Relaxed structures: TiSe2

In TiSe2, a fraction x of the Ti atoms was replaced by Zr. Every composition used one cell of 12 atoms with 4 of these sites, and the atoms and the lattice relaxed.

TiSe2 (P-3m1), relaxed in r2SCAN+D3(BJ) (VASP):
{"group": "P-3m1", "cell": {"a": 3.533, "c": 6.04}, "sites": [["Se", "2d", "1/3", "2/3", 0.2523], ["Ti", "1a", 0, 0, 0]]}

ZrTi3Se8 (P-3m1), relaxed in rev-vdW-DF2 (Quantum ESPRESSO):
{"group": "P-3m1", "cell": {"a": 7.173, "c": 6.036}, "sites": [["Se", "2d", "1/3", "2/3", 0.7489], ["Se", "6i", 0.1727, 0.3454, 0.2604], ["Ti", "3e", 0, 0.5, 0], ["Zr", "1a", 0, 0, 0]]}

ZrTiSe4 (P2/m), relaxed in r2SCAN+D3(BJ) (VASP):
{"group": "P2/m", "cell": {"a": 6.082, "b": 3.67, "c": 6.362, "beta": 90.05}, "sites": [["Se", "2m", 0.2491, 0, 0.3455], ["Se", "2n", 0.2576, 0.5, 0.8214], ["Ti", "1f", 0, 0.5, 0.5], ["Zr", "1a", 0, 0, 0]]}

ZrTiSe4 (P2/m), relaxed in rev-vdW-DF2 (Quantum ESPRESSO):
{"group": "P2/m", "cell": {"a": 6.07, "b": 3.647, "c": 6.325, "beta": 90.07}, "sites": [["Se", "2m", 0.254, 0, 0.3454], ["Se", "2n", 0.2631, 0.5, 0.8215], ["Ti", "1f", 0, 0.5, 0.5], ["Zr", "1a", 0, 0, 0]]}

Zr3TiSe8 (P-3m1), relaxed in rev-vdW-DF2 (Quantum ESPRESSO):
{"group": "P-3m1", "cell": {"a": 7.422, "c": 6.111}, "sites": [["Se", "2d", "1/3", "2/3", 0.2651], ["Se", "6i", 0.1607, 0.3214, 0.7438], ["Ti", "1a", 0, 0, 0], ["Zr", "3e", 0, 0.5, 0]]}

ZrSe2 (P-3m1), relaxed in r2SCAN+D3(BJ) (VASP):
{"group": "P-3m1", "cell": {"a": 3.785, "c": 6.169}, "sites": [["Se", "2d", "1/3", "2/3", 0.7459], ["Zr", "1a", 0, 0, 0]]}

ZrSe2 (P-3m1), relaxed in rev-vdW-DF2 (Quantum ESPRESSO):
{"group": "P-3m1", "cell": {"a": 3.767, "c": 6.161}, "sites": [["Se", "2d", "1/3", "2/3", 0.7417], ["Zr", "1a", 0, 0, 0]]}
